Relaxed structures: HfZr2Ti2N5

One point defect at a time was put into HfZr2Ti2N5: Ti vacancy (site 1 of 2); Ti-on-Zr antisite (site 2 of 2). The perfect cell has 50 atoms. Its lattice was held, and the atoms relaxed.

HfZr2Ti2N5 (I4mm), relaxed in r2SCAN:
{"group": "I4mm", "cell": {"a": 3.153, "c": 22.287}, "sites": [["Hf", "2a", 0, 0, 0.2037], ["N", "2a", 0, 0, 0.0993], ["N", "2a", 0, 0, 0.2999], ["N", "2a", 0, 0, 0.4986], ["N", "2a", 0, 0, 0.7022], ["N", "2a", 0, 0, 0.9], ["Ti", "2a", 0, 0, 0.8011], ["Ti", "2a", 0, 0, 0.9994], ["Zr", "2a", 0, 0, 0.3996], ["Zr", "2a", 0, 0, 0.596]]}

A neutral Ti vacancy (site 1 of 2) in HfZr2Ti2N5 (I4mm), 50-atom cell, relaxed in r2SCAN:
{"group": "I4", "cell": {"a": 7.051, "c": 22.287}, "sites": [["Hf", "2a", 0, 0, 0.2054], ["Hf", "8c", 0.1006, 0.3004, 0.7033], ["N", "2a", 0, 0, 0.105], ["N", "2a", 0, 0, 0.3018], ["N", "2a", 0, 0, 0.4992], ["N", "2a", 0, 0, 0.7011], ["N", "2a", 0, 0, 0.8935], ["N", "8c", 0.0992, 0.2999, 0.5986], ["N", "8c", 0.0994, 0.2996, 0.8], ["N", "8c", 0.1, 0.2999, 0.4002], ["N", "8c", 0.1003, 0.3004, 0.2025], ["N", "8c", 0.1048, 0.3174, 0.9987], ["Ti", "2a", 0, 0, 0.7988], ["Ti", "8c", 0.0974, 0.2968, 0.302], ["Ti", "8c", 0.1163, 0.3071, 0.4989], ["Zr", "2a", 0, 0, 0.4011], ["Zr", "2a", 0, 0, 0.5953], ["Zr", "8c", 0.0976, 0.2964, 0.0943], ["Zr", "8c", 0.0977, 0.2964, 0.9013]]}

A neutral Ti vacancy (site 1 of 2) in HfZr2Ti2N5 (I4mm), 50-atom cell, relaxed in PBEsol:
{"group": "I4", "cell": {"a": 7.007, "c": 22.103}, "sites": [["Hf", "2a", 0, 0, 0.2051], ["Hf", "8c", 0.1005, 0.3004, 0.7027], ["N", "2a", 0, 0, 0.1042], ["N", "2a", 0, 0, 0.3017], ["N", "2a", 0, 0, 0.4993], ["N", "2a", 0, 0, 0.7015], ["N", "2a", 0, 0, 0.8936], ["N", "8c", 0.0994, 0.3001, 0.5979], ["N", "8c", 0.0997, 0.3, 0.8], ["N", "8c", 0.0999, 0.3, 0.4004], ["N", "8c", 0.1002, 0.3001, 0.2028], ["N", "8c", 0.1044, 0.3169, 0.9989], ["Ti", "2a", 0, 0, 0.7988], ["Ti", "8c", 0.1, 0.2991, 0.302], ["Ti", "8c", 0.1141, 0.3057, 0.4988], ["Zr", "2a", 0, 0, 0.4008], ["Zr", "2a", 0, 0, 0.5962], ["Zr", "8c", 0.0978, 0.2967, 0.0951], ["Zr", "8c", 0.098, 0.2967, 0.9012]]}

A neutral Ti-on-Zr antisite (site 2 of 2) in HfZr2Ti2N5 (I4mm), 50-atom cell, relaxed in r2SCAN:
{"group": "I4", "cell": {"a": 7.051, "c": 22.287}, "sites": [["Hf", "2a", 0, 0, 0.6042], ["Hf", "8c", 0.1, 0.2999, 0.1042], ["N", "2a", 0, 0, 0.102], ["N", "2a", 0, 0, 0.3], ["N", "2a", 0, 0, 0.4996], ["N", "2a", 0, 0, 0.7028], ["N", "2a", 0, 0, 0.8955], ["N", "8c", 0.0984, 0.2924, 0.8], ["N", "8c", 0.099, 0.2999, 0.3983], ["N", "8c", 0.0991, 0.2998, 0.2003], ["N", "8c", 0.0998, 0.3001, 0.9991], ["N", "8c", 0.0999, 0.3, 0.6025], ["Ti", "2a", 0, 0, 0.2018], ["Ti", "2a", 0, 0, 0.3986], ["Ti", "2a", 0, 0, 0.7993], ["Ti", "8c", 0.0953, 0.2927, 0.7023], ["Ti", "8c", 0.096, 0.2934, 0.8982], ["Zr", "2a", 0, 0, 0.9955], ["Zr", "8c", 0.1001, 0.2999, 0.4956], ["Zr", "8c", 0.1024, 0.3014, 0.2997]]}

A neutral Ti-on-Zr antisite (site 2 of 2) in HfZr2Ti2N5 (I4mm), 50-atom cell, relaxed in PBEsol:
{"group": "I4", "cell": {"a": 7.007, "c": 22.103}, "sites": [["Hf", "2a", 0, 0, 0.8039], ["Hf", "8c", 0.0999, 0.2999, 0.3035], ["N", "2a", 0, 0, 0.0957], ["N", "2a", 0, 0, 0.3023], ["N", "2a", 0, 0, 0.5001], ["N", "2a", 0, 0, 0.6989], ["N", "2a", 0, 0, 0.903], ["N", "8c", 0.0984, 0.2917, 0.0001], ["N", "8c", 0.0994, 0.3002, 0.5986], ["N", "8c", 0.0994, 0.3001, 0.4002], ["N", "8c", 0.0998, 0.2998, 0.1983], ["N", "8c", 0.0999, 0.2998, 0.8029], ["Ti", "2a", 0, 0, 0.4017], ["Ti", "2a", 0, 0, 0.5987], ["Ti", "2a", 0, 0, 0.9995], ["Ti", "8c", 0.0968, 0.2945, 0.9023], ["Ti", "8c", 0.0971, 0.2949, 0.0982], ["Zr", "2a", 0, 0, 0.1959], ["Zr", "8c", 0.0999, 0.2999, 0.6964], ["Zr", "8c", 0.1014, 0.3015, 0.4997]]}
